Relaxed structures: Ti3B2Si

Biaxial strain was applied to Ti3B2Si in the (0001) plane. Positive strain is tensile. The atoms and the rest of the lattice relaxed, so that the only stress is the imposed one.

Ti3B2Si (P63/mmc), -1.6% biaxial strain in the (0001) plane, relaxed in PBE (GPAW):
{"group": "P6_3/mmc", "cell": {"a": 3.097, "c": 18.656}, "sites": [["B", "4f", "1/3", "2/3", 0.073], ["Si", "2b", 0, 0, 0.25], ["Ti", "2a", 0, 0, 0], ["Ti", "4f", "1/3", "2/3", 0.6411]]}

Ti3B2Si (P63/mmc), -0.8% biaxial strain in the (0001) plane, relaxed in PBE (GPAW):
{"group": "P6_3/mmc", "cell": {"a": 3.123, "c": 18.544}, "sites": [["B", "4f", "1/3", "2/3", 0.0732], ["Si", "2b", 0, 0, 0.25], ["Ti", "2a", 0, 0, 0], ["Ti", "4f", "1/3", "2/3", 0.6411]]}

Ti3B2Si (P63/mmc), +0.8% biaxial strain in the (0001) plane, relaxed in PBE (GPAW):
{"group": "P6_3/mmc", "cell": {"a": 3.173, "c": 18.283}, "sites": [["B", "4f", "1/3", "2/3", 0.0736], ["Si", "2b", 0, 0, 0.25], ["Ti", "2a", 0, 0, 0], ["Ti", "4f", "1/3", "2/3", 0.6414]]}

Ti3B2Si (P63/mmc), +1.6% biaxial strain in the (0001) plane, relaxed in PBE (GPAW):
{"group": "P6_3/mmc", "cell": {"a": 3.198, "c": 18.142}, "sites": [["B", "4f", "1/3", "2/3", 0.0738], ["Si", "2b", 0, 0, 0.25], ["Ti", "2a", 0, 0, 0], ["Ti", "4f", "1/3", "2/3", 0.6415]]}

Ti3B2Si (P63/mmc), +1.6% biaxial strain in the (0001) plane, other dimensions held, relaxed in PBE (GPAW):
{"group": "P6_3/mmc", "cell": {"a": 3.198, "c": 18.413}, "sites": [["B", "4f", "1/3", "2/3", 0.0735], ["Si", "2b", 0, 0, 0.25], ["Ti", "2a", 0, 0, 0], ["Ti", "4f", "1/3", "2/3", 0.6408]]}
